Relaxed structures: In2CO

In In2CO, every In atom was replaced by Sc, Ga or Y. Each began in the structure of In2CO, and the atoms and the lattice relaxed within its symmetry.

In2CO (R-3m), unstable to distortion according to a learned potential, relaxed in PBEsol (our DFT code):
{"group": "R-3m", "cell": {"a": 3.382, "c": 16.269}, "sites": [["C", "3b", 0, 0, 0.5], ["In", "6c", 0, 0, 0.2436], ["O", "3a", 0, 0, 0]]}

In2CO (R-3m), unstable to distortion according to a learned potential, relaxed in PBE (CP2K):
{"group": "R-3m", "cell": {"a": 3.437, "c": 16.582}, "sites": [["C", "3b", 0, 0, 0.5], ["In", "6c", 0, 0, 0.2435], ["O", "3a", 0, 0, 0]]}

Sc2CO (R-3m), relaxed in PBEsol (our DFT code):
{"group": "R-3m", "cell": {"a": 3.207, "c": 15.718}, "sites": [["C", "3b", 0, 0, 0.5], ["O", "3a", 0, 0, 0], ["Sc", "6c", 0, 0, 0.2471]]}

Sc2CO (R-3m), relaxed in PBE (CP2K):
{"group": "R-3m", "cell": {"a": 3.241, "c": 15.917}, "sites": [["C", "3b", 0, 0, 0.5], ["O", "3a", 0, 0, 0], ["Sc", "6c", 0, 0, 0.2464]]}

Ga2CO (R-3m), unstable to distortion according to a learned potential, relaxed in PBE (CP2K):
{"group": "R-3m", "cell": {"a": 3.124, "c": 15.146}, "sites": [["C", "3b", 0, 0, 0.5], ["Ga", "6c", 0, 0, 0.2404], ["O", "3a", 0, 0, 0]]}

Y2CO (R-3m), relaxed in PBE (CP2K):
{"group": "R-3m", "cell": {"a": 3.523, "c": 17.179}, "sites": [["C", "3b", 0, 0, 0.5], ["O", "3a", 0, 0, 0], ["Y", "6c", 0, 0, 0.247]]}

Sc2CO (R-3m), held on the lattice of In2CO, relaxed in PBEsol (our DFT code):
{"group": "R-3m", "cell": {"a": 3.382, "c": 16.269}, "sites": [["C", "3b", 0, 0, 0.5], ["O", "3a", 0, 0, 0], ["Sc", "6c", 0, 0, 0.2452]]}

Sc2CO (R-3m), held on the lattice of In2CO, relaxed in PBE (CP2K):
{"group": "R-3m", "cell": {"a": 3.437, "c": 16.582}, "sites": [["C", "3b", 0, 0, 0.5], ["O", "3a", 0, 0, 0], ["Sc", "6c", 0, 0, 0.2443]]}
